Relaxed structures: In2GaPAs2

In In2GaPAs2, every P atom was replaced by N or Sb. Each began in the structure of In2GaPAs2, and the atoms and the lattice relaxed within its symmetry.

In2GaPAs2 (P3m1), relaxed in PBE+D3(BJ) (GPAW):
{"group": "P3m1", "cell": {"a": 4.166, "c": 10.267}, "sites": [["As", "1a", 0, 0, 0.9845], ["As", "1c", "2/3", "1/3", 0.3342], ["Ga", "1a", 0, 0, 0.7444], ["In", "1b", "1/3", "2/3", 0.4298], ["In", "1c", "2/3", "1/3", 0.0788], ["P", "1b", "1/3", "2/3", 0.6784]]}

In2GaPAs2 (P3m1), relaxed in PBEsol (SIESTA):
{"group": "P3m1", "cell": {"a": 4.172, "c": 10.283}, "sites": [["As", "1a", 0, 0, 0.9841], ["As", "1c", "2/3", "1/3", 0.3344], ["Ga", "1a", 0, 0, 0.7445], ["In", "1b", "1/3", "2/3", 0.4296], ["In", "1c", "2/3", "1/3", 0.0786], ["P", "1b", "1/3", "2/3", 0.6787]]}

In2GaNAs2 (P3m1), unstable to distortion according to a learned potential, relaxed in PBE+D3(BJ) (GPAW):
{"group": "P3m1", "cell": {"a": 3.947, "c": 9.995}, "sites": [["As", "1a", 0, 0, 0.9679], ["As", "1c", "2/3", "1/3", 0.3418], ["Ga", "1a", 0, 0, 0.7201], ["In", "1b", "1/3", "2/3", 0.4611], ["In", "1c", "2/3", "1/3", 0.0826], ["N", "1b", "1/3", "2/3", 0.6765]]}

In2GaNAs2 (P3m1), unstable to distortion according to a learned potential, relaxed in PBEsol (SIESTA):
{"group": "P3m1", "cell": {"a": 3.969, "c": 9.988}, "sites": [["As", "1a", 0, 0, 0.9684], ["As", "1c", "2/3", "1/3", 0.3424], ["Ga", "1a", 0, 0, 0.7206], ["In", "1b", "1/3", "2/3", 0.4601], ["In", "1c", "2/3", "1/3", 0.0818], ["N", "1b", "1/3", "2/3", 0.6767]]}

In2GaSbAs2 (P3m1), relaxed in PBE (VASP):
{"group": "P3m1", "cell": {"a": 4.384, "c": 10.732}, "sites": [["As", "1a", 0, 0, 0.9945], ["As", "1c", "2/3", "1/3", 0.3271], ["Ga", "1a", 0, 0, 0.7623], ["In", "1b", "1/3", "2/3", 0.4106], ["In", "1c", "2/3", "1/3", 0.0774], ["Sb", "1b", "1/3", "2/3", 0.6781]]}

In2GaSbAs2 (P3m1), relaxed in PBE+D3(BJ) (GPAW):
{"group": "P3m1", "cell": {"a": 4.324, "c": 10.589}, "sites": [["As", "1a", 0, 0, 0.9952], ["As", "1c", "2/3", "1/3", 0.3273], ["Ga", "1a", 0, 0, 0.7617], ["In", "1b", "1/3", "2/3", 0.4107], ["In", "1c", "2/3", "1/3", 0.0777], ["Sb", "1b", "1/3", "2/3", 0.6775]]}

In2GaSbAs2 (P3m1), relaxed in PBEsol (SIESTA):
{"group": "P3m1", "cell": {"a": 4.332, "c": 10.6}, "sites": [["As", "1a", 0, 0, 0.9946], ["As", "1c", "2/3", "1/3", 0.3273], ["Ga", "1a", 0, 0, 0.7618], ["In", "1b", "1/3", "2/3", 0.4108], ["In", "1c", "2/3", "1/3", 0.0776], ["Sb", "1b", "1/3", "2/3", 0.6778]]}
